Tetragonal Sr3In2O6 from first principles

This crystal was derived from Sr3Ga2O6 (I4/mmm) by replacing Ga by In.

Structure relaxed by HSE06 in the program VASP. Also run on that structure: MS-B86bl (VASP). Relaxed separately: r2SCAN (VASP) and the machine-learned potential SevenNet-0.

Computing times, on virtual CPUs of a shared Intel Xeon server
Method | k-points | One run
HSE06 (VASP) | 4×4×4 | 20 min on 16 CPUs
r2SCAN (VASP) | 7×7×7 | 4.7 min on 2 CPUs
MS-B86bl (VASP) | 7×7×7 | 7.6 min on 1 CPU
revTPSS (VASP) | 7×7×7 | 45 min on 1 CPU
SevenNet-0 | n/a | under 1 s on 1 CPU
One run is the wall time to compute the 11-atom cell from scratch, at fixed geometry with those k-points, plus any analysis of its bands, orbitals and charges, which differs between methods. Semilocal runs correct the energies, forces and stresses of HSE06 (VASP) for a coarse k-mesh, and a single run's time leaves them out.

A machine-learned potential finds that this structure, once disturbed, distorts and gains at least 13 meV per atom. MS-B86bl is a meta-GGA “made simple”, meant for molecules on metals. MS-B86bl typically makes a semiconductor's gap 0.8 eV too narrow. The HSE06 k-mesh is coarse, which can put its gap about 0.05 eV off.

The crystal is tetragonal (I4/mmm). Its primitive cell in POSCAR format:
Sr3In2O6
1.0
0 -4.1177 0
-4.1177 0 0
2.0588 -2.0588 -10.2273
O In Sr
6 2 3
Direct
0.2983 0.7017 0.4033
0.7017 0.2983 0.5967
0.5806 0.9194 0.8388
0.4194 0.0806 0.1612
0.0806 0.4194 0.8388
0.9194 0.5806 0.1612
0.3992 0.6008 0.2017
0.6008 0.3992 0.7983
0 0 0
0.1831 0.8169 0.6338
0.8169 0.1831 0.3662

In has 5 O at 2.06 to 2.10 Å.

At 0 K, PBEsol in the program VASP finds it unstable, with imaginary vibration at the zone centre (down to 72i cm⁻¹).

Property | Method and value
Band gap (eV) | HSE06 gives 2.25, r2SCAN gives 1.43, MS-B86bl gives 1.18
Formation energy (eV/atom) | HSE06 gives −2.251, r2SCAN gives −2.459, SevenNet-0 gives −2.210
Volume per atom (Å³) | HSE06 gives 15.76, r2SCAN gives 15.82, SevenNet-0 gives 16.30
Harmonic-mean electron mass (m_e) | r2SCAN gives 0.330, MS-B86bl gives 0.311
Harmonic-mean hole mass (m_e) | r2SCAN gives 0.88, MS-B86bl gives 0.86
Highest TO phonon at Γ (cm⁻¹) | SevenNet-0 gives 574

In HSE06 the gap is indirect; the valence edge is mainly O p.